Relaxed structures: Sn2GeS2Se4

Sheets with different numbers of (001) layers were taken from layered Sn2GeS2Se4, stacked as in the bulk. Indices refer to the conventional cell of the ordered crystal (Cm). Each sheet stands free in vacuum, and its atoms and in-plane lattice relaxed.

A sheet of Sn2GeS2Se4 (Cm), 1 layer, relaxed in PBE+D3(BJ) (VASP):
9
Lattice="9.7763 0.0003 0 -0.7 3.6324 0 0 0 16.2122" pbc="T T F"
Se 8.258 1.591 6.511
S 2.11 0.407 6.61
S 4.965 2.84 6.709
Ge 6.264 1.207 8.112
Sn 2.827 2.429 8.07
Sn 9.063 3.63 8.094
Se 6.899 3.213 9.636
Se 4.289 0.826 9.673
Se 0.707 2.02 9.723

A sheet of Sn2GeS2Se4 (Cm), 2 layers, relaxed in PBE+D3(BJ) (VASP):
18
Lattice="9.7933 -0.0001 0 -0.7014 3.6395 0 0 0 22.1008" pbc="T T F"
Se 8.279 1.595 6.499
S 2.12 0.409 6.629
S 4.96 2.843 6.7
Ge 6.271 1.209 8.089
Sn 2.838 2.434 8.091
Sn 9.078 3.637 8.087
Se 6.901 3.217 9.609
Se 4.313 0.831 9.68
Se 0.701 2.022 9.72
Se 8.313 1.602 12.395
S 2.176 0.419 12.507
S 5.016 2.854 12.611
Sn 0.035 0.007 13.971
Ge 6.322 1.218 14.012
Sn 2.887 2.444 13.972
Se 6.967 3.23 15.524
Se 4.349 0.838 15.573
Se 0.752 2.032 15.601
